Relaxed structures: GaAl2P3

In GaAl2P3, one Al atom in 8 (site 2 of 3) was replaced by Cd or Pb. All runs used one cell of 24 atoms, in which the atoms and the lattice relaxed.

GaAl2P3 (Pmm2), relaxed in r2SCAN (VASP):
{"group": "Pmm2", "cell": {"a": 3.865, "b": 11.6, "c": 5.46}, "sites": [["Al", "1b", 0, 0.5, 0.0001], ["Al", "1c", 0.5, 0, 0.4999], ["Al", "2h", 0.5, 0.3331, 0.5], ["Ga", "2g", 0, 0.1664, 0], ["P", "1a", 0, 0, 0.7494], ["P", "1d", 0.5, 0.5, 0.2504], ["P", "2g", 0, 0.3332, 0.7498], ["P", "2h", 0.5, 0.1666, 0.2503]]}

GaAl2P3 (Pmm2), relaxed in PBEsol (VASP):
{"group": "Pmm2", "cell": {"a": 3.862, "b": 11.592, "c": 5.455}, "sites": [["Al", "1b", 0, 0.5, 0.9999], ["Al", "1c", 0.5, 0, 0.4999], ["Al", "2h", 0.5, 0.3329, 0.5], ["Ga", "2g", 0, 0.1662, 0.0001], ["P", "1a", 0, 0, 0.7502], ["P", "1d", 0.5, 0.5, 0.2507], ["P", "2g", 0, 0.3327, 0.7503], ["P", "2h", 0.5, 0.1665, 0.2493]]}

GaAl2P3 (Pmm2), relaxed in GAM (VASP):
{"group": "Pmm2", "cell": {"a": 3.878, "b": 11.635, "c": 5.478}, "sites": [["Al", "1b", 0, 0.5, 0.0005], ["Al", "1c", 0.5, 0, 0.4997], ["Al", "2h", 0.5, 0.334, 0.5001], ["Ga", "2g", 0, 0.1671, 0.9994], ["P", "1a", 0, 0, 0.7471], ["P", "1d", 0.5, 0.5, 0.2496], ["P", "2g", 0, 0.3348, 0.7484], ["P", "2h", 0.5, 0.167, 0.2536]]}

GaAl2P3 (Pmm2), relaxed in HSE06 (VASP):
{"group": "Pmm2", "cell": {"a": 3.866, "b": 11.601, "c": 5.463}, "sites": [["Al", "1b", 0, 0.5, 0], ["Al", "1c", 0.5, 0, 0.5], ["Al", "2h", 0.5, 0.3333, 0.5], ["Ga", "2g", 0, 0.1665, 0], ["P", "1a", 0, 0, 0.7495], ["P", "1d", 0.5, 0.5, 0.25], ["P", "2g", 0, 0.3334, 0.7496], ["P", "2h", 0.5, 0.1666, 0.2506]]}

Cd substituting for Al (site 2 of 3) in GaAl2P3 (Pmm2), 1 in 8, relaxed in r2SCAN (VASP):
{"group": "Amm2", "cell": {"a": 11.638, "b": 7.742, "c": 11.055}, "sites": [["Al", "2b", 0.5, 0, 0.4999], ["Al", "4d", 0, 0.2496, 0.7506], ["Al", "8f", 0.3302, 0.2489, 0.2495], ["Cd", "2b", 0.5, 0, 0.0008], ["Ga", "4c", 0.1632, 0, 0], ["Ga", "4c", 0.1663, 0, 0.5003], ["P", "2a", 0, 0, 0.1274], ["P", "2a", 0, 0, 0.6258], ["P", "4c", 0.3207, 0, 0.1299], ["P", "4c", 0.3328, 0, 0.625], ["P", "4e", 0.5, 0.236, 0.3648], ["P", "8f", 0.1651, 0.249, 0.8766]]}

Cd substituting for Al (site 2 of 3) in GaAl2P3 (Pmm2), 1 in 8, relaxed in PBEsol (VASP):
{"group": "Amm2", "cell": {"a": 11.614, "b": 7.728, "c": 11.042}, "sites": [["Al", "2b", 0.5, 0, 0.5], ["Al", "4d", 0, 0.2496, 0.7506], ["Al", "8f", 0.3302, 0.2487, 0.2496], ["Cd", "2b", 0.5, 0, 0.0007], ["Ga", "4c", 0.1632, 0, 0], ["Ga", "4c", 0.1661, 0, 0.5003], ["P", "2a", 0, 0, 0.1269], ["P", "2a", 0, 0, 0.6254], ["P", "4c", 0.3216, 0, 0.1289], ["P", "4c", 0.3324, 0, 0.6248], ["P", "4e", 0.5, 0.2376, 0.3656], ["P", "8f", 0.1651, 0.249, 0.8771]]}

Cd substituting for Al (site 2 of 3) in GaAl2P3 (Pmm2), 1 in 8, relaxed in GAM (VASP):
{"group": "Amm2", "cell": {"a": 11.69, "b": 7.783, "c": 11.1}, "sites": [["Al", "2b", 0.5, 0, 0.4999], ["Al", "4d", 0, 0.2498, 0.7509], ["Al", "8f", 0.3307, 0.2484, 0.2495], ["Cd", "2b", 0.5, 0, 0.9992], ["Ga", "4c", 0.1637, 0, 0.0002], ["Ga", "4c", 0.1667, 0, 0.5008], ["P", "2a", 0, 0, 0.1285], ["P", "2a", 0, 0, 0.6275], ["P", "4c", 0.3212, 0, 0.1313], ["P", "4c", 0.3343, 0, 0.6259], ["P", "4e", 0.5, 0.2334, 0.364], ["P", "8f", 0.1653, 0.2491, 0.8752]]}

Cd substituting for Al (site 2 of 3) in GaAl2P3 (Pmm2), 1 in 8, relaxed in HSE06 (VASP):
{"group": "Amm2", "cell": {"a": 11.636, "b": 7.742, "c": 11.062}, "sites": [["Al", "2b", 0.5, 0, 0.5003], ["Al", "4d", 0, 0.2496, 0.7506], ["Al", "8f", 0.3302, 0.2487, 0.2495], ["Cd", "2b", 0.5, 0, 0.0008], ["Ga", "4c", 0.1633, 0, 0.9998], ["Ga", "4c", 0.1664, 0, 0.5004], ["P", "2a", 0, 0, 0.1275], ["P", "2a", 0, 0, 0.6258], ["P", "4c", 0.3209, 0, 0.1299], ["P", "4c", 0.333, 0, 0.6252], ["P", "4e", 0.5, 0.2356, 0.3648], ["P", "8f", 0.1651, 0.2491, 0.8766]]}

Pb substituting for Al (site 2 of 3) in GaAl2P3 (Pmm2), 1 in 8, relaxed in r2SCAN (VASP):
{"group": "Amm2", "cell": {"a": 11.776, "b": 7.798, "c": 11.028}, "sites": [["Al", "2b", 0.5, 0, 0.4988], ["Al", "4d", 0, 0.2492, 0.7507], ["Al", "8f", 0.327, 0.2486, 0.75], ["Ga", "4c", 0.1579, 0, 0.0004], ["Ga", "4c", 0.1656, 0, 0.4998], ["P", "2a", 0, 0, 0.1292], ["P", "2a", 0, 0, 0.6255], ["P", "4c", 0.3092, 0, 0.1356], ["P", "4c", 0.333, 0, 0.6236], ["P", "4e", 0.5, 0.2265, 0.358], ["P", "8f", 0.1641, 0.2477, 0.8767], ["Pb", "2b", 0.5, 0, 0.0034]]}

Pb substituting for Al (site 2 of 3) in GaAl2P3 (Pmm2), 1 in 8, relaxed in PBEsol (VASP):
{"group": "Amm2", "cell": {"a": 11.763, "b": 7.78, "c": 11.012}, "sites": [["Al", "2b", 0.5, 0, 0.4991], ["Al", "4d", 0, 0.249, 0.7505], ["Al", "8f", 0.3268, 0.2475, 0.7501], ["Ga", "4c", 0.1578, 0, 0.0003], ["Ga", "4c", 0.1652, 0, 0.4993], ["P", "2a", 0, 0, 0.1289], ["P", "2a", 0, 0, 0.6246], ["P", "4c", 0.3092, 0, 0.1357], ["P", "4c", 0.3323, 0, 0.6228], ["P", "4e", 0.5, 0.2282, 0.3584], ["P", "8f", 0.164, 0.2476, 0.8769], ["Pb", "2b", 0.5, 0, 0.0052]]}

Pb substituting for Al (site 2 of 3) in GaAl2P3 (Pmm2), 1 in 8, relaxed in GAM (VASP):
{"group": "Amm2", "cell": {"a": 11.806, "b": 7.843, "c": 11.083}, "sites": [["Al", "2b", 0.5, 0, 0.4998], ["Al", "4d", 0, 0.2499, 0.2509], ["Al", "8f", 0.3278, 0.2495, 0.25], ["Ga", "4c", 0.1591, 0, 0], ["Ga", "4c", 0.166, 0, 0.5008], ["P", "2a", 0, 0, 0.1295], ["P", "2a", 0, 0, 0.6276], ["P", "4c", 0.3118, 0, 0.1354], ["P", "4c", 0.3343, 0, 0.6259], ["P", "4e", 0.5, 0.2228, 0.3584], ["P", "8f", 0.1645, 0.2485, 0.8753], ["Pb", "2b", 0.5, 0, 0.9991]]}

Pb substituting for Al (site 2 of 3) in GaAl2P3 (Pmm2), 1 in 8, relaxed in HSE06 (VASP):
{"group": "Amm2", "cell": {"a": 11.76, "b": 7.805, "c": 11.032}, "sites": [["Al", "2b", 0.5, 0, 0.501], ["Al", "4d", 0, 0.2497, 0.7508], ["Al", "8f", 0.3273, 0.2499, 0.25], ["Ga", "4c", 0.1586, 0, 0.9999], ["Ga", "4c", 0.1656, 0, 0.5004], ["P", "2a", 0, 0, 0.1288], ["P", "2a", 0, 0, 0.6261], ["P", "4c", 0.3116, 0, 0.1338], ["P", "4c", 0.3329, 0, 0.6251], ["P", "4e", 0.5, 0.2232, 0.3588], ["P", "8f", 0.1643, 0.2484, 0.8767], ["Pb", "2b", 0.5, 0, 0.9995]]}
